Relaxed structures: SrFe2HfO6

Biaxial strain was applied to SrFe2HfO6 in the (0001) plane. Positive strain is tensile. Indices refer to the conventional cell of the ordered crystal (R3). The atoms and the rest of the lattice relaxed, so that the only stress is the imposed one.

SrFe2HfO6 (R3), +1% biaxial strain in the (0001) plane, spin-polarized, relaxed in r2SCAN (VASP):
{"group": "R3", "cell": {"a": 5.434, "c": 13.951}, "sites": [["Fe", "3a", 0, 0, 0.2482], ["Fe", "3a", 0, 0, 0.7427], ["Hf", "3a", 0, 0, 0.9559], ["O", "9b", 0.0213, 0.5701, 0.5155], ["O", "9b", 0.0272, 0.335, 0.3407], ["Sr", "3a", 0, 0, 0.4847]]}

SrFe2HfO6 (R3), +1% biaxial strain in the (0001) plane, spin-polarized, relaxed in PBE (VASP):
{"group": "R3", "cell": {"a": 5.474, "c": 14.146}, "sites": [["Fe", "3a", 0, 0, 0.2591], ["Fe", "3a", 0, 0, 0.7531], ["Hf", "3a", 0, 0, 0.0448], ["O", "9b", 0.0023, 0.3585, 0.9915], ["O", "9b", 0.1158, 0.7618, 0.8167], ["Sr", "3a", 0, 0, 0.5184]]}

SrFe2HfO6 (R3), +2% biaxial strain in the (0001) plane, spin-polarized, relaxed in r2SCAN (VASP):
{"group": "R3", "cell": {"a": 5.488, "c": 13.842}, "sites": [["Fe", "3a", 0, 0, 0.2472], ["Fe", "3a", 0, 0, 0.742], ["Hf", "3a", 0, 0, 0.9563], ["O", "9b", 0.0222, 0.573, 0.5158], ["O", "9b", 0.0272, 0.3364, 0.3406], ["Sr", "3a", 0, 0, 0.4854]]}

SrFe2HfO6 (R3), +2% biaxial strain in the (0001) plane, spin-polarized, relaxed in PBE (VASP):
{"group": "R3", "cell": {"a": 5.528, "c": 14.042}, "sites": [["Fe", "3a", 0, 0, 0.2598], ["Fe", "3a", 0, 0, 0.7545], ["Hf", "3a", 0, 0, 0.0445], ["O", "9b", 0.0044, 0.3585, 0.9914], ["O", "9b", 0.1137, 0.7589, 0.8163], ["Sr", "3a", 0, 0, 0.5179]]}

SrFe2HfO6 (R3), +3% biaxial strain in the (0001) plane, spin-polarized, relaxed in r2SCAN (VASP):
{"group": "R3", "cell": {"a": 5.542, "c": 13.744}, "sites": [["Fe", "3a", 0, 0, 0.2461], ["Fe", "3a", 0, 0, 0.7413], ["Hf", "3a", 0, 0, 0.9565], ["O", "9b", 0.0229, 0.5755, 0.5162], ["O", "9b", 0.0272, 0.3381, 0.3405], ["Sr", "3a", 0, 0, 0.4861]]}

SrFe2HfO6 (R3), +3% biaxial strain in the (0001) plane, spin-polarized, relaxed in PBE (VASP):
{"group": "R3", "cell": {"a": 5.582, "c": 13.949}, "sites": [["Fe", "3a", 0, 0, 0.2605], ["Fe", "3a", 0, 0, 0.756], ["Hf", "3a", 0, 0, 0.0443], ["O", "9b", 0.0068, 0.3584, 0.9913], ["O", "9b", 0.1116, 0.7562, 0.8158], ["Sr", "3a", 0, 0, 0.5176]]}

SrFe2HfO6 (R3), +3% biaxial strain in the (0001) plane, other dimensions held, spin-polarized, relaxed in r2SCAN (VASP):
{"group": "R3", "cell": {"a": 5.542, "c": 14.071}, "sites": [["Fe", "3a", 0, 0, 0.2456], ["Fe", "3a", 0, 0, 0.7408], ["Hf", "3a", 0, 0, 0.9549], ["O", "9b", 0.0222, 0.5744, 0.5173], ["O", "9b", 0.0253, 0.3396, 0.3413], ["Sr", "3a", 0, 0, 0.4829]]}

SrFe2HfO6 (R3), +3% biaxial strain in the (0001) plane, other dimensions held, spin-polarized, relaxed in PBE (VASP):
{"group": "R3", "cell": {"a": 5.582, "c": 14.258}, "sites": [["Fe", "3a", 0, 0, 0.2614], ["Fe", "3a", 0, 0, 0.7568], ["Hf", "3a", 0, 0, 0.0457], ["O", "9b", 0.0087, 0.3564, 0.9904], ["O", "9b", 0.111, 0.7565, 0.8146], ["Sr", "3a", 0, 0, 0.5209]]}
